Monoclinic Cr3MoAs4 from first principles

Cr3MoAs4 was derived from Cr3FeAs4 (P2/m; itself made from CrAs by substitution) by replacing Fe by Ru, then replacing Ru by Mo.

The geometry is from PBEsol (420 eV cutoff) under symmetry constraints. Single-point runs followed with r2SCAN. Values from the machine-learned potential MACE-MPA-0 follow a separate relaxation.

Computing times, on virtual CPUs of a shared Intel Xeon (Granite Rapids) server
Method | k-points | One run
PBEsol | 7×11×7 | 96 s on 6 CPUs
r2SCAN | 7×11×7 | 2.4 min on 6 CPUs
MACE-MPA-0 | n/a | under 1 s on 1 CPU
One run is the wall time to compute the 8-atom cell from scratch, at fixed geometry with those k-points, plus any analysis of its bands, orbitals and charges, which differs between methods.

A machine-learned potential finds that this structure, once disturbed, distorts and gains at least 63 meV per atom. The density of states is a broadened average over interpolated bands, and can be 20% or more from the value at the Fermi level itself. Bulk Cr3MoAs4 was computed with parallel spins. At its relaxed geometry under PBEsol, the lower of two antiparallel starts ends about 25 meV per magnetic atom higher, and no other order was tried.

The crystal is monoclinic (P2/m). Its primitive cell in extended XYZ format, in Å:
8
Lattice="5.6915 0 0.0005 0 3.5557 0 0.002 0 6.1866" pbc="T T T"
Cr 0 0 0
Cr 2.846 0 0
Cr 2.847 1.778 3.094
Mo 0.001 1.778 3.093
As 4.204 0 4.163
As 1.454 1.778 5.184
As 4.239 1.778 1.003
As 1.489 0 2.024

Formation energy (eV/atom): PBEsol gives −0.118, MACE-MPA-0 gives −0.136
Spin moment per atom (μB): PBEsol gives 0.89, r2SCAN gives 1.15
Volume per atom (Å³): PBEsol gives 15.65, MACE-MPA-0 gives 16.16
Bulk modulus (GPa): MACE-MPA-0 gives 96
Density of states at E_F (states/eV per atom): PBEsol gives 0.73, r2SCAN gives 0.52

It has no band gap in PBEsol, and the states at the Fermi level are mainly Cr d and Mo d.

At 0 K, MACE-MPA-0 finds it unstable, with imaginary vibration at the zone centre (down to 84i cm⁻¹).